Relaxed structures: FeSi2

One point defect at a time was put into FeSi2: N interstitial; B interstitial. The perfect cell has 24 atoms. Its lattice was held, and the atoms relaxed.

A neutral N interstitial in FeSi2 (P4/mmm), 24-atom cell, relaxed in PBE (VASP):
{"group": "Fmm2", "cell": {"a": 10.813, "b": 10.813, "c": 10.279}, "sites": [["Fe", "8c", 0, 0.1214, 0.1201], ["Fe", "8c", 0, 0.1414, 0.6074], ["Fe", "16e", 0.2499, 0.1256, 0.1247], ["N", "4a", 0, 0, 0.7221], ["Si", "8d", 0.1193, 0, 0.2582], ["Si", "8d", 0.1225, 0, 0.4862], ["Si", "8d", 0.1289, 0, 0.992], ["Si", "8d", 0.1505, 0, 0.7709], ["Si", "16e", 0.1242, 0.2487, 0.255], ["Si", "16e", 0.128, 0.247, 0.9814]]}

A neutral B interstitial in FeSi2 (P4/mmm), 24-atom cell, spin-polarized, relaxed in PBE (VASP):
{"group": "I4/mmm", "cell": {"a": 7.646, "c": 10.279}, "sites": [["B", "2b", 0, 0, 0.5], ["Fe", "4d", 0, 0.5, 0.25], ["Fe", "4e", 0, 0, 0.2689], ["Fe", "8f", 0.25, 0.25, 0.25], ["Si", "16n", 0, 0.2454, 0.1151], ["Si", "16n", 0, 0.2606, 0.3872]]}
